Cubic PbSrBiSbO6 from first principles

PbSrBiSbO6 was modelled from BaSrBiSbO6 (F-43m) by replacing Ba by Pb.

The geometry is from HSE06 (VASP, 520 eV cutoff) under symmetry constraints. Single-point runs followed with SCAN (GPAW). Values from r2SCAN (VASP) and the machine-learned potential PET-MAD-S 1.6 follow a separate relaxation.

Computing times, on virtual CPUs of a shared Intel Xeon server
Method | k-points | One run
HSE06 (VASP) | 4×4×4 | not given
r2SCAN (VASP) | 5×5×5 | not given
SCAN (GPAW) | 5×5×5 | 10 min on 4 CPUs
MS-PBEl (VASP) | 5×5×5 | not given
r2SCAN50 (VASP) | 3×3×3 | not given
PET-MAD-S 1.6 | n/a | under 1 s on 1 CPU
One run is the wall time to compute the 10-atom cell from scratch, at fixed geometry with those k-points, plus any analysis of its bands, orbitals and charges, which differs between methods. Semilocal runs correct the energies, forces and stresses of HSE06 (VASP) and r2SCAN50 (VASP) for a coarse k-mesh, and a single run's time leaves them out.

Spin-orbit coupling is left out of the properties listed below, though the crystal holds Bi, Pb and Sb.

{"space_group": "F-43m (No. 216)", "abc_angstrom": [8.472, 8.472, 8.472], "angles": [90, 90, 90], "sites": [["O", "24g", 0.017, 0.25, 0.75], ["Sr", "4b", 0, 0, 0.5], ["Sb", "4d", 0.25, 0.25, 0.75], ["Pb", "4a", 0, 0, 0], ["Bi", "4c", 0.25, 0.25, 0.25]]}

Bi has 6 O at 2.26 Å; Sb has 6 O at 1.97 Å.

Property | Method and value
Band gap (eV) | HSE06 gives 2.22, r2SCAN gives 1.72, SCAN gives 1.59
Formation energy (eV/atom) | HSE06 gives −1.557, r2SCAN gives −1.756
Volume per atom (Å³) | HSE06 gives 15.20, r2SCAN gives 15.27, PET-MAD-S 1.6 gives 15.22
Harmonic-mean electron mass (m_e) | r2SCAN gives 0.347
Harmonic-mean hole mass (m_e) | r2SCAN gives 0.63
Highest TO phonon at Γ (cm⁻¹) | PET-MAD-S 1.6 gives 746

In HSE06 the gap is indirect; the valence edge is mainly O p and Bi s.

At 0 K, PBEsol in the program VASP finds it unstable, with imaginary vibration at the zone centre (down to 199i cm⁻¹).